Relaxed structures: Fe2PtNi

In Fe2PtNi, every Ni atom was replaced by Mn, Co or Pd. Each began in the structure of Fe2PtNi, and the atoms and the lattice relaxed within its symmetry.

Fe2PtCo (Pmm2), spin-polarized, relaxed in PBEsol (VASP):
{"group": "Pmm2", "cell": {"a": 3.637, "b": 3.653, "c": 10.987}, "sites": [["Co", "1b", 0, 0.5, 0.836], ["Co", "1d", 0.5, 0.5, 0.334], ["Co", "1d", 0.5, 0.5, 0.9951], ["Fe", "1b", 0, 0.5, 0.1669], ["Fe", "1b", 0, 0.5, 0.4967], ["Fe", "1c", 0.5, 0, 0.1663], ["Fe", "1c", 0.5, 0, 0.4971], ["Fe", "1c", 0.5, 0, 0.8374], ["Fe", "1d", 0.5, 0.5, 0.6702], ["Pt", "1a", 0, 0, 0.0001], ["Pt", "1a", 0, 0, 0.3323], ["Pt", "1a", 0, 0, 0.6679]]}

Fe2PtPd (Pmm2), held on the lattice of Fe2PtNi, spin-polarized, relaxed in PBEsol (VASP):
{"group": "Pmm2", "cell": {"a": 3.615, "b": 3.652, "c": 11.033}, "sites": [["Fe", "1b", 0, 0.5, 0.1725], ["Fe", "1b", 0, 0.5, 0.4986], ["Fe", "1b", 0, 0.5, 0.8307], ["Fe", "1c", 0.5, 0, 0.5001], ["Fe", "1c", 0.5, 0, 0.8312], ["Fe", "1d", 0.5, 0.5, 0.3371], ["Pd", "1c", 0.5, 0, 0.1711], ["Pd", "1d", 0.5, 0.5, 0.6651], ["Pd", "1d", 0.5, 0.5, 0.9953], ["Pt", "1a", 0, 0, 0.3392], ["Pt", "1a", 0, 0, 0.6646], ["Pt", "1a", 0, 0, 0.9946]]}
